Nb5Al2C3 (R-3m)

Nb5Al2C3 was modelled from Ti5Al2C3 (R-3m) by replacing Ti by Nb.

We optimised the atoms and lattice with plane-wave PBEsol, keeping the symmetry. For comparison we relaxed it with the machine-learned potential PET-OMAD-S.

Computing times, on virtual CPUs of a shared Intel Xeon (Granite Rapids) server
Method | k-points | One run
PBEsol | 12×12×12 | 3.4 min on 1 CPU
r2SCAN | 12×12×12 | 2.6 min on 1 CPU
PET-OMAD-S | n/a | under 1 s on 1 CPU
One run is the wall time to compute the 10-atom cell from scratch, at fixed geometry with those k-points, plus any analysis of its bands, orbitals and charges, which differs between methods.

The density of states is a broadened average over interpolated bands, and can be 20% or more from the value at the Fermi level itself. The formation energy's elemental references include diamond-cubic C.

The crystal is trigonal (R-3m). Its primitive cell in extended XYZ format, in Å:
10
Lattice="-1.5473 0 -2.6799 -3.0945 0 0 -1.5473 16.4612 -0.8933" pbc="T T T"
C -1.547 9.548 -0.893
C -4.642 6.913 -2.68
C 0 0 0
Al -3.095 13.002 -1.787
Al -3.095 3.459 -1.787
Nb -3.095 8.231 -1.787
Nb -1.547 5.694 -0.893
Nb -1.547 1.233 -0.893
Nb -4.642 15.228 -2.68
Nb -4.642 10.767 -2.68

Formation energy (eV/atom): PBEsol gives −0.621, PET-OMAD-S gives −0.591
Volume per atom (Å³): PBEsol gives 13.65, PET-OMAD-S gives 13.71
Bulk modulus (GPa): PET-OMAD-S gives 172
Density of states at E_F (states/eV per atom): PBEsol gives 0.30

It has no band gap in PBEsol, and the states at the Fermi level are mainly Nb d.

At 0 K, PET-OMAD-S finds no imaginary vibration in a supercell of 40 atoms.